Relaxed structures: CuInSe2

A uniaxial stress strained CuInSe2 along [110]. Positive strain is tensile. The atoms and the rest of the lattice relaxed, so that the only stress is the imposed one.

CuInSe2 (I-42d), +0.75% uniaxial strain along [110], relaxed in PBE (VASP):
{"group": "Fdd2", "cell": {"a": 8.307, "b": 8.367, "c": 11.761}, "sites": [["Cu", "8a", 0, 0, 0.2497], ["In", "8a", 0, 0, 0.7496], ["Se", "16b", 0.0154, 0.2654, 0.6253]]}

CuInSe2 (I-42d), +2.25% uniaxial strain along [110], relaxed in PBE (VASP):
{"group": "Fdd2", "cell": {"a": 8.31, "b": 8.492, "c": 11.644}, "sites": [["Cu", "8a", 0, 0, 0.2492], ["In", "8a", 0, 0, 0.7488], ["Se", "16b", 0.0152, 0.2651, 0.626]]}

CuInSe2 (I-42d), +2.25% uniaxial strain along [110], other dimensions held, relaxed in PBE (VASP) (doubtful):
{"group": "Fdd2", "cell": {"a": 8.305, "b": 8.492, "c": 11.819}, "sites": [["Cu", "8a", 0, 0, 0.2492], ["In", "8a", 0, 0, 0.7489], ["Se", "16b", 0.0151, 0.265, 0.626]]}
